Computed properties of Sn3CSi8 (Cm)

This crystal was derived from GeSi2 (Cm; itself made from Si by substitution) by replacing Ge by Sn, then replacing 25% of the Sn by C in an ordered pattern.

PBEsol: plane-wave DFT (our DFT code), gave the structure
PET-OMAD-S: machine-learned potential, relaxed for itself
r2SCAN: meta-GGA DFT (VASP), at the PBEsol geometry

Computing times, on virtual CPUs of a shared Intel Xeon (Granite Rapids) server
Method | k-points | One run
PBEsol (our DFT code) | 5×5×4 | 2.4 min on 1 CPU
r2SCAN (VASP) | 5×5×4 | not given
PET-OMAD-S | n/a | under 1 s on 1 CPU
One run is the wall time to compute the 12-atom cell from scratch, at fixed geometry with those k-points, plus any analysis of its bands, orbitals and charges, which differs between methods.

The formation energy's elemental references include diamond-cubic C.

{"space_group": "Cm (No. 8)", "abc_angstrom": [6.746, 11.709, 6.751], "angles": [90, 108.96, 90], "sites": [["Si", "2a", 0.8142, 0, 0.2564], ["Si", "4b", 0.2231, 0.1338, 0.2466], ["Si", "2a", 0.6465, 0, 0.8879], ["Si", "4b", 0.1154, 0.1684, 0.8839], ["Si", "4b", 0.2536, 0.3308, 0.7755], ["C", "2a", 0.117, 0, 0.342], ["Sn", "4b", 0.1265, 0.3306, 0.3744], ["Sn", "2a", 0.2351, 0, 0.703]]}

At 0 K, PBEsol finds no imaginary vibration at the zone centre. In PBEsol it is unstable against its elements.

Property | PBEsol | PET-OMAD-S | r2SCAN
Band gap (eV) | 0.22 | n/a | 0.48
Formation energy (eV/atom) | 0.155 | 0.154 | n/a
Volume per atom (Å³) | 21.01 | 20.96 | n/a
Bulk modulus (GPa) | 84 | 82 | n/a
Shear modulus (GPa) | 53 | 43 | n/a
Debye temperature from elasticity (K) | 440 | 397 | n/a